Orthorhombic CdHgRu4P2 from first principles

This crystal was derived from MgRu2P (Cmcm) by replacing Mg by Hg, then making a 1 + 1 superlattice of Hg and Cd (001) planes (on the ordered crystal's own axes).

r2SCAN: meta-GGA DFT (VASP), gave the structure
PBEsol: plane-wave DFT (VASP), relaxed for itself
PET-OMat-S: machine-learned potential, relaxed for itself

Computing times, on virtual CPUs of a shared Intel Xeon server
Method | k-points | One run
r2SCAN (VASP) | 11×6×11 | not given
r2SCAN (GPAW) | 11×6×11 | 10 min on 8 CPUs
PBEsol (VASP) | 11×6×11 | not given
PET-OMat-S | n/a | under 1 s on 1 CPU
One run is the wall time to compute the 8-atom cell from scratch, at fixed geometry with those k-points, plus any analysis of its bands, orbitals and charges, which differs between methods.

The formation energy's elemental references include orthorhombic P. The density of states is a broadened average over interpolated bands, and can be 20% or more from the value at the Fermi level itself. The k-mesh alone can make changes of about 3% in the density of states, so its trend here is hardly resolved.

The crystal is orthorhombic, Amm2 (No. 38), with a = 6.017 Å, b = 3.082 Å, c = 13.322 Å. Its sites are Cd 2a (0, 0, 0.0091); Hg 2b (1/2, 0, 0.9902); P 2a (0, 0, 0.7854), 2b (1/2, 0, 0.2144); Ru 4c (0.251, 0, 0.3439), 4c (0.250, 0, 0.6566).

Method | Formation energy (eV/atom) | Volume per atom (Å³) | Bulk modulus (GPa) | Density of states within 0.4 eV of E_F (states/eV per atom)
r2SCAN | −0.258 | 15.44 | n/a | 0.64
PBEsol | −0.250 | 15.07 | n/a | 0.67
PET-OMat-S | −0.203 | 15.71 | 140 | n/a

It has no band gap in r2SCAN, and the states at the Fermi level are mainly Ru d.

At 0 K, PET-OMat-S finds no imaginary vibration in a supercell of 16 atoms.